Relaxed structures: PtAuZn2Ge2

In PtAuZn2Ge2, one Ge atom in 8 (next to 1 Au, 3 Pt and 6 Zn) was replaced by Al, Si or Ga. All runs used one cell of 24 atoms, in which the atoms and the lattice relaxed.

Al substituting for Ge (next to 1 Au, 3 Pt and 6 Zn) in PtAuZn2Ge2 (R3m), 1 in 8, relaxed in PBEsol (VASP):
{"group": "R3m", "cell": {"a": 8.404, "c": 20.976}, "sites": [["Al", "3a", 0, 0, 0.8705], ["Au", "3a", 0, 0, 0.9972], ["Au", "9b", 0.0013, 0.5006, 0.0002], ["Ge", "3a", 0, 0, 0.381], ["Ge", "9b", 0.0002, 0.5001, 0.38], ["Ge", "9b", 0.1671, 0.3343, 0.2061], ["Pt", "3a", 0, 0, 0.5014], ["Pt", "9b", 0.1677, 0.3354, 0.8338], ["Zn", "3a", 0, 0, 0.1231], ["Zn", "3a", 0, 0, 0.6229], ["Zn", "9b", 0.0013, 0.5007, 0.6211], ["Zn", "9b", 0.1677, 0.3355, 0.4602]]}

Si substituting for Ge (next to 1 Au, 3 Pt and 6 Zn) in PtAuZn2Ge2 (R3m), 1 in 8, relaxed in PBEsol (VASP):
{"group": "R3m", "cell": {"a": 8.39, "c": 20.984}, "sites": [["Au", "3a", 0, 0, 0.497], ["Au", "9b", 0.167, 0.334, 0.833], ["Ge", "3a", 0, 0, 0.88], ["Ge", "9b", 0.0008, 0.5004, 0.3719], ["Ge", "9b", 0.1676, 0.3352, 0.2141], ["Pt", "3a", 0, 0, 0], ["Pt", "9b", 0.0091, 0.5046, 0.0017], ["Si", "3a", 0, 0, 0.3712], ["Zn", "3a", 0, 0, 0.1212], ["Zn", "3a", 0, 0, 0.6264], ["Zn", "9b", 0.0003, 0.5001, 0.6254], ["Zn", "9b", 0.1667, 0.3334, 0.4553]]}

Ga substituting for Ge (next to 1 Au, 3 Pt and 6 Zn) in PtAuZn2Ge2 (R3m), 1 in 8, relaxed in PBEsol (VASP):
{"group": "R3m", "cell": {"a": 8.445, "c": 20.847}, "sites": [["Au", "3a", 0, 0, 0.9985], ["Au", "9b", 0.0015, 0.5008, 0.0001], ["Ga", "3a", 0, 0, 0.8702], ["Ge", "3a", 0, 0, 0.3803], ["Ge", "9b", 0.0006, 0.5003, 0.3791], ["Ge", "9b", 0.167, 0.3341, 0.2052], ["Pt", "3a", 0, 0, 0.5013], ["Pt", "9b", 0.1685, 0.3371, 0.8333], ["Zn", "3a", 0, 0, 0.1249], ["Zn", "3a", 0, 0, 0.6236], ["Zn", "9b", 0.0012, 0.5006, 0.6218], ["Zn", "9b", 0.1675, 0.335, 0.461]]}
